Computed properties of Hf4AgAu3Cu16 (P-43m)

Hf4AgAu3Cu16 was built from HfAuCu4 (F-43m) by replacing 25% of the Au by Ag in an ordered pattern.

Structure relaxed by r2SCAN in the program VASP. Relaxed separately: the machine-learned potential MACE-MPA-0.

Computing times, on virtual CPUs of a shared Intel Xeon server
Method | k-points | One run
r2SCAN (VASP) | 5×5×5 | not given
r2SCAN (GPAW) | 5×5×5 | 20 min on 8 CPUs
MACE-MPA-0 | n/a | 1 s on 1 CPU
One run is the wall time to compute the 24-atom cell from scratch, at fixed geometry with those k-points, plus any analysis of its bands, orbitals and charges, which differs between methods.

The density of states is a broadened average over interpolated bands, and can be 20% or more from the value at the Fermi level itself.

data_Hf4AgAu3Cu16
_symmetry_space_group_name_H-M 'P-43m'
_symmetry_Int_Tables_number 215
_cell_length_a 6.89
_cell_length_b 6.89
_cell_length_c 6.89
_cell_angle_alpha 90
_cell_angle_beta 90
_cell_angle_gamma 90
loop_
_atom_site_label
_atom_site_fract_x
_atom_site_fract_y
_atom_site_fract_z
Cu1 0.126 0.3754 0.6246
Cu2 0.1253 0.1253 0.8747
Hf1 0.248 0.248 0.248
Ag1 0.5 0.5 0.5
Au1 0 0 0.5

Formation energy (eV/atom): r2SCAN gives −0.251, MACE-MPA-0 gives −0.229
Volume per atom (Å³): r2SCAN gives 13.63, MACE-MPA-0 gives 13.99
Bulk modulus (GPa): MACE-MPA-0 gives 146
Density of states within 0.4 eV of E_F (states/eV per atom): r2SCAN gives 0.41

It has no band gap in r2SCAN.

At 0 K, MACE-MPA-0 finds no imaginary vibration at the zone centre.